Relaxed structures: Ti3Rh2In3

One point defect at a time was put into Ti3Rh2In3: In vacancy; B interstitial. The perfect cell has 24 atoms. Its lattice was held, and the atoms relaxed.

A neutral In vacancy in Ti3Rh2In3 (P-62m), 24-atom cell, relaxed in r2SCAN:
{"group": "Amm2", "cell": {"a": 9.21, "b": 12.602, "c": 7.276}, "sites": [["In", "4c", 0.3276, 0, 0.7632], ["In", "4d", 0, 0.1141, 0.1035], ["In", "8f", 0.333, 0.1179, 0.1171], ["Rh", "4d", 0, 0.1633, 0.5027], ["Rh", "8f", 0.3315, 0.1653, 0.5045], ["Ti", "2b", 0.5, 0, 0.4192], ["Ti", "4c", 0.1628, 0, 0.4173], ["Ti", "4e", 0.5, 0.2091, 0.7901], ["Ti", "8f", 0.1652, 0.2161, 0.7944]]}

A neutral In vacancy in Ti3Rh2In3 (P-62m), 24-atom cell, relaxed in PBEsol:
{"group": "Amm2", "cell": {"a": 9.077, "b": 12.552, "c": 7.247}, "sites": [["In", "4c", 0.3241, 0, 0.2369], ["In", "4d", 0, 0.1143, 0.8965], ["In", "8f", 0.3332, 0.1182, 0.8825], ["Rh", "4d", 0, 0.1632, 0.4966], ["Rh", "8f", 0.3317, 0.1654, 0.4955], ["Ti", "2b", 0.5, 0, 0.5817], ["Ti", "4c", 0.163, 0, 0.5854], ["Ti", "4e", 0.5, 0.2076, 0.2083], ["Ti", "8f", 0.1653, 0.2151, 0.2054]]}

A neutral B interstitial in Ti3Rh2In3 (P-62m), 24-atom cell, relaxed in r2SCAN:
{"group": "P-6", "cell": {"a": 7.276, "c": 9.21}, "sites": [["B", "1f", "2/3", "1/3", 0.5], ["In", "3j", 0.2418, 0.0077, 0], ["In", "6l", 0.2413, 0.0053, 0.3326], ["Rh", "1c", "1/3", "2/3", 0], ["Rh", "1e", "2/3", "1/3", 0], ["Rh", "2h", "1/3", "2/3", 0.333], ["Rh", "2i", "2/3", "1/3", 0.2951], ["Ti", "3k", 0.0163, 0.5996, 0.5], ["Ti", "6l", 0.0108, 0.5924, 0.163]]}

A neutral B interstitial in Ti3Rh2In3 (P-62m), 24-atom cell, relaxed in PBEsol:
{"group": "P-6", "cell": {"a": 7.247, "c": 9.077}, "sites": [["B", "1f", "2/3", "1/3", 0.5], ["In", "3j", 0.2429, 0.0083, 0], ["In", "6l", 0.2419, 0.0049, 0.3329], ["Rh", "1c", "1/3", "2/3", 0], ["Rh", "1e", "2/3", "1/3", 0], ["Rh", "2h", "1/3", "2/3", 0.334], ["Rh", "2i", "2/3", "1/3", 0.2929], ["Ti", "3k", 0.0121, 0.5994, 0.5], ["Ti", "6l", 0.0115, 0.5952, 0.1636]]}
